Computed properties of Pb4SSe3 (I4/mmm)

This crystal was built from Pb4SSe3 (P4/mmm) by rearranging the S and Se atoms into a pattern of space group I4/mmm.

The geometry is from PBEsol (Quantum ESPRESSO, 40 Ry cutoff) under symmetry constraints. Single-point runs followed with SCAN (VASP). Values from the machine-learned potential PET-MAD-S 1.6 follow a separate relaxation.

Computing times, on virtual CPUs of a shared server
Method | k-points | One run
PBEsol (Quantum ESPRESSO) | 3×3×3 | 3.5 min on 4 CPUs
SCAN (VASP) | 3×3×3 | not given
PET-MAD-S 1.6 | n/a | under 1 s on 1 CPU
One run is the wall time to compute the 16-atom cell from scratch, at fixed geometry with those k-points, plus any analysis of its bands, orbitals and charges, which differs between methods.

Spin-orbit coupling is left out of the properties listed below, though the crystal holds Pb. The formation energy's elemental references include the S8 molecule.

The crystal is tetragonal (I4/mmm). Its primitive cell in fractional coordinates:
a, b, c = 6.009, 6.009, 12.904 Å; α, β, γ = 103.47°, 103.47°, 90°
S 0.2489 0.2489 0.4979
S 0.0011 0.0011 0.0021
Se 0.7512 0.7512 0.5023
Se 0.125 0.625 0.25
Se 0.625 0.125 0.25
Se 0.4988 0.4988 0.9977
Se 0.375 0.875 0.75
Se 0.875 0.375 0.75
Pb 0.125 0.125 0.25
Pb 0.625 0.625 0.25
Pb 0 0.5 0
Pb 0.5 0 0
Pb 0.3703 0.3703 0.7407
Pb 0.8797 0.8797 0.7593
Pb 0.25 0.75 0.5
Pb 0.75 0.25 0.5

Band gap (eV): PBEsol gives 0.09, SCAN gives 0.39
Formation energy (eV/atom): PBEsol gives −0.577, PET-MAD-S 1.6 gives −0.685
Volume per atom (Å³): PBEsol gives 27.50, PET-MAD-S 1.6 gives 28.87
Harmonic-mean electron mass (m_e): SCAN gives 0.154

The PBEsol gap is so narrow that the bands may be crossed or inverted. The tight-binding model GFN1-xTB disagrees on the volume per atom, giving 25.10 Å³.

At 0 K, PET-MAD-S 1.6 finds it unstable, with imaginary vibration at the zone centre (down to 47i cm⁻¹).